Relaxed structures: PtPd3P

Films of PtPd3P were cut with (100) or (110) faces. Each has the bulk's composition, and bare surfaces. Indices refer to the conventional cell of the ordered crystal (C2/m). The in-plane lattice was held at the bulk's, and all atoms relaxed.

The (100) surface of PtPd3P (C2/m), 10.9 Å film, relaxed in r2SCAN:
30
Lattice="7.8368 0 0 0 5.298 0 0 0 22.8378" pbc="T T F"
Pd 0 1.331 6.615
Pt 3.918 1.411 6.69
Pd 2.016 3.312 7.298
Pd 5.821 3.312 7.298
P 3.918 4.676 7.689
P 0 4.569 7.758
Pd 1.931 0.571 8.302
Pd 5.906 0.571 8.302
Pt 0 2.558 9.086
Pd 3.918 2.563 9.179
Pt 0 5.145 10.12
Pd 3.918 5.157 10.074
Pd 1.914 1.808 10.915
Pd 5.923 1.808 10.915
P 3.918 3.066 11.445
P 0 3.152 11.393
Pd 2.004 4.409 11.923
Pd 5.833 4.409 11.923
Pt 3.918 1.073 12.717
Pd 0 1.061 12.763
Pd 0 3.655 13.659
Pt 3.918 3.659 13.752
Pd 1.988 0.349 14.536
Pd 5.849 0.349 14.536
P 0 1.542 15.149
P 3.918 1.648 15.08
Pd 1.903 2.906 15.54
Pd 5.934 2.906 15.54
Pt 0 4.806 16.147
Pd 3.918 4.887 16.223

The (100) surface of PtPd3P (C2/m), 10.9 Å film, relaxed in PBEsol:
30
Lattice="7.778 0 0 0 5.2526 0 0 0 22.8378" pbc="T T F"
Pd 0 1.353 6.647
Pt 3.889 1.414 6.712
Pd 1.987 3.284 7.326
Pd 5.791 3.284 7.326
P 3.889 4.627 7.718
P 0 4.544 7.755
Pd 1.92 0.577 8.32
Pd 5.858 0.577 8.32
Pt 0 2.534 9.106
Pd 3.889 2.546 9.171
Pt 0 5.108 10.126
Pd 3.889 5.115 10.092
Pd 1.913 1.788 10.91
Pd 5.865 1.788 10.91
P 0 3.114 11.41
P 3.889 3.051 11.427
Pd 1.976 4.376 11.928
Pd 5.802 4.376 11.928
Pd 0 1.049 12.745
Pt 3.889 1.056 12.712
Pd 0 3.619 13.666
Pt 3.889 3.63 13.731
Pd 1.969 0.335 14.518
Pd 5.809 0.335 14.518
P 0 1.538 15.12
P 3.889 1.621 15.083
Pd 1.902 2.88 15.512
Pd 5.876 2.88 15.512
Pt 0 4.75 16.126
Pd 3.889 4.811 16.191

The (110) surface of PtPd3P (C2/m), 10.6 Å film, relaxed in r2SCAN:
20
Lattice="5.298 0.0051 0 -1.4543 5.3443 0 0 0 22.8509" pbc="T T F"
Pd 0.304 0.232 6.587
Pt -0.321 2.89 6.675
P 3.113 3.755 7.511
Pd 1.766 2.033 8.205
Pd 1.087 4.716 8.238
Pd 3.654 5.307 9.21
Pd 4.313 2.602 9.256
P 3.031 0.831 10.07
Pt 1.106 1.749 10.973
Pd 0.378 4.387 11.007
Pd 2.93 5.154 11.844
Pt 3.656 2.447 11.877
P 1.731 3.365 12.78
Pd 0.449 1.595 13.595
Pd -0.346 4.233 13.641
Pd 2.996 2.163 14.646
Pd 2.221 4.825 14.613
P 1.649 0.442 15.34
Pt -0.214 1.301 16.176
Pd -0.84 3.96 16.264

The (110) surface of PtPd3P (C2/m), 10.6 Å film, relaxed in PBEsol:
20
Lattice="5.2526 0 0 -1.447 5.3111 0 0 0 22.8509" pbc="T T F"
Pd 0.368 0.192 6.614
Pt -0.284 2.816 6.704
P 3.099 3.706 7.522
Pd 1.772 1.974 8.248
Pd 1.08 4.63 8.277
Pd 3.633 5.272 9.212
Pd 4.3 2.59 9.267
P 3.019 0.815 10.068
Pt 1.089 1.736 10.985
Pd 0.363 4.361 11.019
Pd 2.907 5.115 11.832
Pt 3.628 2.429 11.866
P 1.698 3.349 12.783
Pd 0.417 1.575 13.584
Pd -0.362 4.204 13.639
Pd 2.945 2.191 14.603
Pd 2.19 4.846 14.574
P 1.618 0.459 15.329
Pt -0.251 1.349 16.147
Pd -0.903 3.973 16.237
